Computed properties of K2InBiI4Br2 (P1)

This crystal was derived from K2InBiBr6 (R3) by replacing 66.7% of the Br by I in an ordered pattern.

We optimised the atoms and lattice with plane-wave HSE06 in our DFT code. For comparison we relaxed it with r2SCAN (our DFT code) and the machine-learned potential PET-OMat-S.

Computing times, on virtual CPUs of a shared Intel Xeon server
Method | k-points | One run
HSE06 (our DFT code) | 2×2×2 | 3.5 min on 1 CPU
r2SCAN (our DFT code) | 4×4×4 | 4 min on 2 CPUs
revTPSS (VASP) | 4×4×4 | not given
MVS (VASP) | 4×4×4 | not given
DD-r2SCANH (our DFT code) | 3×3×3 | 3.3 min on 4 CPUs
PET-OMat-S | n/a | 1 s on 1 CPU
One run is the wall time to compute the 10-atom cell from scratch, at fixed geometry with those k-points, plus any analysis of its bands, orbitals and charges, which differs between methods. One run of DD-r2SCANH (our DFT code) leaves out the run for its permittivity. Semilocal runs correct the energies, forces and stresses of HSE06 (our DFT code) for a coarse k-mesh, and a single run's time leaves them out.

Spin-orbit coupling is left out of the properties listed below, though the crystal holds Bi and I. The formation energy's elemental references include the Br2 molecule and the I2 molecule. The HSE06 k-mesh is coarse, which can put its gap about 0.05 eV off.

Property | Method and value
Band gap (eV) | HSE06 gives 1.95, r2SCAN gives 1.46
Formation energy (eV/atom) | HSE06 gives −1.117, r2SCAN gives −1.218, PET-OMat-S gives −1.098
Volume per atom (Å³) | HSE06 gives 45.35, r2SCAN gives 44.40, PET-OMat-S gives 46.17
Bulk modulus (GPa) | PET-OMat-S gives 11

In HSE06 the gap is direct. Local-orbital LDA in the program CP2K disagrees on the band gap, giving 0.80 eV. The hybrid DD-r2SCANH in our DFT code disagrees on the band gap, giving 2.53 eV.

At 0 K, HSE06 finds no imaginary vibration at the zone centre. Its HSE06 energy of mixing from K2InBiBr6 and K2InBiI6 in the R3 structure is +4 meV/atom.

The crystal is triclinic (P1). Its primitive cell in POSCAR format:
K2InBiI4Br2
1.0
4.2677 2.1809 7.2906
-4.3394 2.2284 7.3176
0.0041 -4.9544 7.4882
K Br I In Bi
2 2 4 1 1
Direct
0.9761 0.0265 0.9979
0.542 0.4846 0.4979
0.9587 0.1806 0.5592
0.6483 0.4193 0.0928
0.1743 0.5541 0.9561
0.5285 0.9653 0.1684
0.433 0.0705 0.6467
0.0895 0.6548 0.4202
0.799 0.7864 0.8037
0.2981 0.3056 0.3048